Relaxed structures: Hf2N2S

In Hf2N2S, every Hf atom was replaced by Ti, Ge or Zr. Each began in the structure of Hf2N2S, and the atoms and the lattice relaxed within its symmetry.

Hf2N2S (I4/mmm), relaxed in AM05 (VASP):
{"group": "I4/mmm", "cell": {"a": 3.954, "c": 12.561}, "sites": [["Hf", "4e", 0, 0, 0.1889], ["N", "4d", 0, 0.5, 0.25], ["S", "2a", 0, 0, 0]]}

Hf2N2S (I4/mmm), relaxed in SG4 (VASP):
{"group": "I4/mmm", "cell": {"a": 3.951, "c": 12.572}, "sites": [["Hf", "4e", 0, 0, 0.1888], ["N", "4d", 0, 0.5, 0.25], ["S", "2a", 0, 0, 0]]}

Hf2N2S (I4/mmm), relaxed in r2SCAN+SOC (our DFT code):
{"group": "I4/mmm", "cell": {"a": 3.975, "c": 12.632}, "sites": [["Hf", "4e", 0, 0, 0.1887], ["N", "4d", 0, 0.5, 0.25], ["S", "2a", 0, 0, 0]]}

Hf2N2S (I4/mmm), relaxed in LC-ωPBE (VASP):
{"group": "I4/mmm", "cell": {"a": 3.934, "c": 12.612}, "sites": [["Hf", "4e", 0, 0, 0.1882], ["N", "4d", 0, 0.5, 0.25], ["S", "2a", 0, 0, 0]]}

Hf2N2S (I4/mmm), relaxed in HSE06 (our DFT code):
{"group": "I4/mmm", "cell": {"a": 3.974, "c": 12.678}, "sites": [["Hf", "4e", 0, 0, 0.1884], ["N", "4d", 0, 0.5, 0.25], ["S", "2a", 0, 0, 0]]}

Hf2N2S (I4/mmm), relaxed in WC (SIESTA):
{"group": "I4/mmm", "cell": {"a": 3.96, "c": 12.588}, "sites": [["Hf", "4e", 0, 0, 0.1884], ["N", "4d", 0, 0.5, 0.25], ["S", "2a", 0, 0, 0]]}

Ti2N2S (I4/mmm), relaxed in PBEsol (our DFT code):
{"group": "I4/mmm", "cell": {"a": 3.778, "c": 11.485}, "sites": [["N", "4d", 0, 0.5, 0.25], ["S", "2a", 0, 0, 0], ["Ti", "4e", 0, 0, 0.1953]]}

Ti2N2S (I4/mmm), relaxed in AM05 (VASP):
{"group": "I4/mmm", "cell": {"a": 3.781, "c": 11.495}, "sites": [["N", "4d", 0, 0.5, 0.25], ["S", "2a", 0, 0, 0], ["Ti", "4e", 0, 0, 0.1952]]}

Ti2N2S (I4/mmm), relaxed in SG4 (VASP):
{"group": "I4/mmm", "cell": {"a": 3.779, "c": 11.478}, "sites": [["N", "4d", 0, 0.5, 0.25], ["S", "2a", 0, 0, 0], ["Ti", "4e", 0, 0, 0.1953]]}

Ti2N2S (I4/mmm), relaxed in r2SCAN+SOC (our DFT code):
{"group": "I4/mmm", "cell": {"a": 3.785, "c": 11.608}, "sites": [["N", "4d", 0, 0.5, 0.25], ["S", "2a", 0, 0, 0], ["Ti", "4e", 0, 0, 0.1941]]}

Ti2N2S (I4/mmm), relaxed in LC-ωPBE (VASP):
{"group": "I4/mmm", "cell": {"a": 3.723, "c": 11.589}, "sites": [["N", "4d", 0, 0.5, 0.25], ["S", "2a", 0, 0, 0], ["Ti", "4e", 0, 0, 0.1923]]}

Ti2N2S (I4/mmm), relaxed in HSE06 (our DFT code):
{"group": "I4/mmm", "cell": {"a": 3.766, "c": 11.589}, "sites": [["N", "4d", 0, 0.5, 0.25], ["S", "2a", 0, 0, 0], ["Ti", "4e", 0, 0, 0.1937]]}

Ti2N2S (I4/mmm), relaxed in WC (SIESTA):
{"group": "I4/mmm", "cell": {"a": 3.791, "c": 11.51}, "sites": [["N", "4d", 0, 0.5, 0.25], ["S", "2a", 0, 0, 0], ["Ti", "4e", 0, 0, 0.195]]}

Ge2N2S (I4/mmm), unstable to distortion according to a learned potential, relaxed in PBEsol (our DFT code):
{"group": "I4/mmm", "cell": {"a": 3.695, "c": 11.579}, "sites": [["Ge", "4e", 0, 0, 0.1889], ["N", "4d", 0, 0.5, 0.25], ["S", "2a", 0, 0, 0]]}

Ge2N2S (I4/mmm), unstable to distortion according to a learned potential, relaxed in AM05 (VASP):
{"group": "I4/mmm", "cell": {"a": 3.692, "c": 11.567}, "sites": [["Ge", "4e", 0, 0, 0.1888], ["N", "4d", 0, 0.5, 0.25], ["S", "2a", 0, 0, 0]]}

Ge2N2S (I4/mmm), unstable to distortion according to a learned potential, relaxed in SG4 (VASP):
{"group": "I4/mmm", "cell": {"a": 3.687, "c": 11.547}, "sites": [["Ge", "4e", 0, 0, 0.1887], ["N", "4d", 0, 0.5, 0.25], ["S", "2a", 0, 0, 0]]}

Ge2N2S (I4/mmm), unstable to distortion according to a learned potential, relaxed in r2SCAN+SOC (our DFT code):
{"group": "I4/mmm", "cell": {"a": 3.676, "c": 11.559}, "sites": [["Ge", "4e", 0, 0, 0.1874], ["N", "4d", 0, 0.5, 0.25], ["S", "2a", 0, 0, 0]]}

Ge2N2S (I4/mmm), unstable to distortion according to a learned potential, relaxed in HSE06 (our DFT code):
{"group": "I4/mmm", "cell": {"a": 3.662, "c": 11.55}, "sites": [["Ge", "4e", 0, 0, 0.1871], ["N", "4d", 0, 0.5, 0.25], ["S", "2a", 0, 0, 0]]}

Ge2N2S (I4/mmm), unstable to distortion according to a learned potential, relaxed in WC (SIESTA):
{"group": "I4/mmm", "cell": {"a": 3.743, "c": 11.745}, "sites": [["Ge", "4e", 0, 0, 0.1892], ["N", "4d", 0, 0.5, 0.25], ["S", "2a", 0, 0, 0]]}

Zr2N2S (I4/mmm), relaxed in PBEsol (our DFT code):
{"group": "I4/mmm", "cell": {"a": 3.979, "c": 12.784}, "sites": [["N", "4d", 0, 0.5, 0.25], ["S", "2a", 0, 0, 0], ["Zr", "4e", 0, 0, 0.1878]]}

Zr2N2S (I4/mmm), relaxed in AM05 (VASP):
{"group": "I4/mmm", "cell": {"a": 3.982, "c": 12.784}, "sites": [["N", "4d", 0, 0.5, 0.25], ["S", "2a", 0, 0, 0], ["Zr", "4e", 0, 0, 0.1878]]}

Zr2N2S (I4/mmm), relaxed in SG4 (VASP):
{"group": "I4/mmm", "cell": {"a": 3.976, "c": 12.785}, "sites": [["N", "4d", 0, 0.5, 0.25], ["S", "2a", 0, 0, 0], ["Zr", "4e", 0, 0, 0.1877]]}

Zr2N2S (I4/mmm), relaxed in r2SCAN+SOC (our DFT code):
{"group": "I4/mmm", "cell": {"a": 4.0, "c": 12.867}, "sites": [["N", "4d", 0, 0.5, 0.25], ["S", "2a", 0, 0, 0], ["Zr", "4e", 0, 0, 0.1877]]}

Zr2N2S (I4/mmm), relaxed in HSE06 (our DFT code):
{"group": "I4/mmm", "cell": {"a": 3.984, "c": 12.839}, "sites": [["N", "4d", 0, 0.5, 0.25], ["S", "2a", 0, 0, 0], ["Zr", "4e", 0, 0, 0.1876]]}

Zr2N2S (I4/mmm), relaxed in WC (SIESTA):
{"group": "I4/mmm", "cell": {"a": 3.989, "c": 12.805}, "sites": [["N", "4d", 0, 0.5, 0.25], ["S", "2a", 0, 0, 0], ["Zr", "4e", 0, 0, 0.1874]]}

Ti2N2S (I4/mmm), held on the lattice of Hf2N2S, relaxed in r2SCAN (our DFT code):
{"group": "I4/mmm", "cell": {"a": 3.976, "c": 12.644}, "sites": [["N", "4d", 0, 0.5, 0.25], ["S", "2a", 0, 0, 0], ["Ti", "4e", 0, 0, 0.1937]]}

Ti2N2S (I4/mmm), held on the lattice of Hf2N2S, relaxed in PBEsol (our DFT code):
{"group": "I4/mmm", "cell": {"a": 3.962, "c": 12.581}, "sites": [["N", "4d", 0, 0.5, 0.25], ["S", "2a", 0, 0, 0], ["Ti", "4e", 0, 0, 0.1946]]}

Ti2N2S (I4/mmm), held on the lattice of Hf2N2S, relaxed in AM05 (VASP):
{"group": "I4/mmm", "cell": {"a": 3.955, "c": 12.559}, "sites": [["N", "4d", 0, 0.5, 0.25], ["S", "2a", 0, 0, 0], ["Ti", "4e", 0, 0, 0.1943]]}

Ti2N2S (I4/mmm), held on the lattice of Hf2N2S, relaxed in SG4 (VASP):
{"group": "I4/mmm", "cell": {"a": 3.951, "c": 12.572}, "sites": [["N", "4d", 0, 0.5, 0.25], ["S", "2a", 0, 0, 0], ["Ti", "4e", 0, 0, 0.1942]]}

Ti2N2S (I4/mmm), held on the lattice of Hf2N2S, relaxed in r2SCAN+SOC (our DFT code):
{"group": "I4/mmm", "cell": {"a": 3.976, "c": 12.634}, "sites": [["N", "4d", 0, 0.5, 0.25], ["S", "2a", 0, 0, 0], ["Ti", "4e", 0, 0, 0.1937]]}

Ti2N2S (I4/mmm), held on the lattice of Hf2N2S, relaxed in HSE06 (our DFT code):
{"group": "I4/mmm", "cell": {"a": 3.976, "c": 12.663}, "sites": [["N", "4d", 0, 0.5, 0.25], ["S", "2a", 0, 0, 0], ["Ti", "4e", 0, 0, 0.1935]]}

Ti2N2S (I4/mmm), held on the lattice of Hf2N2S, relaxed in WC (SIESTA):
{"group": "I4/mmm", "cell": {"a": 3.96, "c": 12.589}, "sites": [["N", "4d", 0, 0.5, 0.25], ["S", "2a", 0, 0, 0], ["Ti", "4e", 0, 0, 0.1938]]}
